Computed properties of K2Ca2AsSb (P4mm)

K2Ca2AsSb was built from Na2Ca2AsSb (P4mm; itself made from RbCaAs by substitution) by replacing Na by Hg, then replacing Hg by K.

GPAW relaxed the cell in PBE, with GPAW's PBE PAW data sets, plane waves to 550 eV, Gaussian smearing of 0.1 eV. That geometry also served for r2SCAN (VASP). A copy was also relaxed with the machine-learned potential PET-OMAD-S.

Computing times, on virtual CPUs of a shared server
Method | k-points | One run
PBE (GPAW) | 6×6×6 | 4.7 min on 2 CPUs
r2SCAN (VASP) | 6×6×6 | not given
PET-OMAD-S | n/a | under 1 s on 1 CPU
One run is the wall time to compute the 6-atom cell from scratch, at fixed geometry with those k-points, plus any analysis of its bands, orbitals and charges, which differs between methods.

The cell's proportions changed by 47% as it relaxed.

data_K2Ca2AsSb
_symmetry_space_group_name_H-M 'P4mm'
_symmetry_Int_Tables_number 99
_cell_length_a 5.23
_cell_length_b 5.23
_cell_length_c 8.055
_cell_angle_alpha 90
_cell_angle_beta 90
_cell_angle_gamma 90
loop_
_atom_site_label
_atom_site_fract_x
_atom_site_fract_y
_atom_site_fract_z
K1 0 0 0.3674
K2 0.5 0.5 0.6244
Ca1 0 0.5 0.0114
As1 0.5 0.5 0.1914
Sb1 0 0 0.7941

At 0 K, PET-OMAD-S finds a vibration that is very soft or unstable.

Property | Method and value
Band gap (eV) | PBE gives 1.39, r2SCAN gives 1.90
Formation energy (eV/atom) | PBE gives −0.822, PET-OMAD-S gives −0.819
Volume per atom (Å³) | PBE gives 36.72, PET-OMAD-S gives 35.14
Bulk modulus (GPa) | PET-OMAD-S gives 20
Harmonic-mean electron mass (m_e) | PBE gives 0.235

In PBE the valence edge is mainly Sb p and As p.